Computed properties of SrVSbO6 (P-1)

SrVSbO6 was modelled from SrV2O6 (C2/m) by replacing 50% of the V by Sb in an ordered pattern, then rearranging the Sb and V atoms into a pattern of space group P-1.

We optimised the atoms and lattice with plane-wave r2SCAN in VASP, keeping the symmetry. We then ran the hybrid HSE06 (VASP) on the result.

Computing times, on virtual CPUs of a shared Intel Xeon server
Method | k-points | One run
r2SCAN (VASP) | 4×3×3 | 3.5 min on 4 CPUs
revTPSS (VASP) | 4×3×3 | 6.5 min on 2 CPUs
SCAN+rVV10 (VASP) | 4×3×3 | 7.6 min on 2 CPUs
r2SCAN0 (VASP) | 2×2×2 | 7 min on 12 CPUs
HSE06 (VASP) | 2×2×2 | 6.7 min on 12 CPUs
One run is the wall time to compute the 18-atom cell from scratch, at fixed geometry with those k-points, plus any analysis of its bands, orbitals and charges, which differs between methods.

Spin-orbit coupling is left out of the properties listed below, though the crystal holds Sb. Optical values are for the mean permittivity over polarisations, from direct transitions, broadened by 0.1 eV or more, and lack excitons, local fields and phonons. They have a k-mesh of their own (6×4×4), which can leave them a few per cent off. For HSE06 they come from the transitions of r2SCAN, all moved by the difference between the direct gaps, which can jump by a few tenths of an eV where that gap changes its k-point or its bands. The onset of absorption is not the band gap. In tests on known crystals, it was typically 23% too low in PBEsol and 8% too low in r2SCAN, but 9% too high with the hybrid HSE06.

data_SrVSbO6
_symmetry_space_group_name_H-M 'P-1'
_symmetry_Int_Tables_number 2
_cell_length_a 5.157
_cell_length_b 7.294
_cell_length_c 7.512
_cell_angle_alpha 69.15
_cell_angle_beta 72.14
_cell_angle_gamma 82.86
loop_
_atom_site_label
_atom_site_fract_x
_atom_site_fract_y
_atom_site_fract_z
O1 0.1648 0.6723 0.1662
O2 0.315 0.3366 0.3203
O3 0.2654 0.5556 0.5793
O4 0.7747 0.561 0.0622
O5 0.4409 0.1351 0.7635
O6 0.9476 0.1657 0.2663
Sb1 0.457 0.6093 0.2835
V1 0.0502 0.394 0.2051
Sr1 0.5 0 0.5
Sr2 0 0 0

At 0 K, the machine-learned potential PET-OMat-S finds no imaginary vibration in a supercell of 36 atoms. In r2SCAN another ordering, of space group P-1, lies 42 meV/atom lower.

Property | Method and value
Band gap (eV) | r2SCAN gives 2.07, HSE06 gives 3.28
Formation energy (eV/atom) | r2SCAN gives −2.389
Volume per atom (Å³) | r2SCAN gives 13.96
Onset of strong absorption (10 per μm), in eV | r2SCAN gives 2.91, HSE06 gives 3.94

In r2SCAN the gap is indirect; the valence edge is mainly O p; the conduction edge is mainly V d. r2SCAN0 typically makes a semiconductor's gap 0.7 eV too wide. The hybrid r2SCAN0 in the program VASP disagrees on the band gap, giving 4.26 eV.